Relaxed structures: BaSn

Films of BaSn were cut with (001) or (100) faces. Each has the bulk's composition, and bare surfaces. The in-plane lattice was held at the bulk's, and all atoms relaxed.

BaSn (Cmcm), relaxed in PBE (VASP):
{"group": "Cmcm", "cell": {"a": 5.375, "b": 12.754, "c": 4.732}, "sites": [["Ba", "4c", 0, 0.1352, 0.75], ["Sn", "4c", 0, 0.4269, 0.75]]}

The (001) surface of BaSn (Cmcm), 9.4 Å film, relaxed in PBE (VASP):
8
Lattice="6.9201 0.0011 0 -2.0886 4.9531 0 0 0 20.0835" pbc="T T F"
Ba 1.5 0.632 6.333
Sn 5 2.108 6.499
Sn -0.256 2.809 8.796
Ba 3.173 4.255 8.859
Ba 1.658 0.699 11.225
Sn 5.087 2.145 11.288
Sn -0.168 2.846 13.585
Ba 3.332 4.322 13.75

The (100) surface of BaSn (Cmcm), 8.1 Å film, relaxed in PBE (VASP):
12
Lattice="12.7536 0 0 0 4.732 0 0 0 18.3667" pbc="T T F"
Ba 8.275 1.183 6.641
Sn 11.886 1.183 6.577
Sn 0.867 3.549 6.577
Ba 4.479 3.549 6.641
Ba 1.769 1.183 9.183
Sn 5.424 1.183 9.183
Sn 7.33 3.549 9.183
Ba 10.985 3.549 9.183
Ba 8.275 1.183 11.726
Ba 4.479 3.549 11.726
Sn 11.886 1.183 11.79
Sn 0.867 3.549 11.79
